Relaxed structures: Cs2S3

In Cs2S3, one S atom in 18 (4-fold site) was replaced by P or Se. All runs used one cell of 30 atoms, in which the atoms and the lattice relaxed.

Cs2S3 (Cc), relaxed in PBEsol (VASP):
{"group": "Cc", "cell": {"a": 7.568, "b": 10.997, "c": 7.959, "beta": 90.0}, "sites": [["Cs", "4a", 0, 0.4225, 0.3562], ["Cs", "4a", 0.5, 0.3971, 0.6258], ["S", "4a", 0, 0.2022, 0.656], ["S", "4a", 0.222, 0.1619, 0.5115], ["S", "4a", 0.278, 0.338, 0.0115]]}

P substituting for S (4-fold site) in Cs2S3 (Cc), 1 in 18, spin-polarized, relaxed in PBEsol (VASP):
30
Lattice="-3.8125 5.4892 8.0087 -3.8111 -5.4479 7.9819 7.6157 0.0191 7.9916" pbc="T T T"
S -1.683 1.808 4.068
Cs 0.013 -1.11 4.995
S 0 2.249 5.215
Cs 3.793 0.837 6.833
S 1.678 -1.764 8.088
S -1.678 -1.74 8.076
S -2.135 3.729 8.144
Cs -3.81 -4.26 8.997
Cs -0.006 1.155 9.014
S -0.007 -2.201 9.23
P -3.808 3.173 9.256
Cs 3.795 -0.818 10.818
Cs -3.826 -0.746 10.818
Cs 0.011 4.661 10.851
S -2.13 -3.652 12.054
S 2.104 -3.667 12.091
S -1.659 1.832 12.108
S 1.697 1.801 12.083
Cs -0.02 -1.095 12.994
S 3.77 -3.205 13.253
S 0.03 2.253 13.251
Cs 3.811 0.742 14.724
Cs -3.81 0.867 14.831
S -1.687 -1.74 16.081
S 1.669 -1.727 16.065
S 2.134 3.74 16.132
Cs 0.001 1.168 17.018
S -0.003 -2.183 17.222
S 1.644 1.862 20.116
Cs -0.007 -1.072 21.039

Se substituting for S (4-fold site) in Cs2S3 (Cc), 1 in 18, relaxed in PBEsol (VASP):
30
Lattice="-3.7857 5.5199 7.9874 -3.7864 -5.4738 7.9564 7.567 0.0238 7.9695" pbc="T T T"
S -1.68 1.807 4.078
Cs 0.003 -1.092 5.037
S 0.002 2.255 5.223
Cs 3.777 0.867 6.815
S -1.683 -1.767 8.056
S 1.68 -1.775 8.07
S -2.035 3.731 8.09
Cs -3.791 -4.336 8.951
Cs 0.012 1.144 8.985
S -0.007 -2.216 9.21
Se -3.785 3.217 9.384
Cs -3.796 -0.817 10.776
Cs 3.78 -0.796 10.792
Cs 0.008 4.707 10.804
S -2.11 -3.674 12.026
S -1.722 1.829 12.006
S 2.132 -3.661 12.052
S 1.648 1.846 12.059
Cs -0.017 -1.085 12.945
S 3.831 -3.216 13.172
S -0.056 2.279 13.177
Cs -3.777 0.886 14.786
Cs 3.778 0.876 14.765
S -1.681 -1.747 16.021
S 1.676 -1.737 16.006
S 2.03 3.752 16.06
Cs -0.013 1.164 16.962
S 0.003 -2.187 17.163
S 1.714 1.846 19.996
Cs 0.004 -1.063 20.976
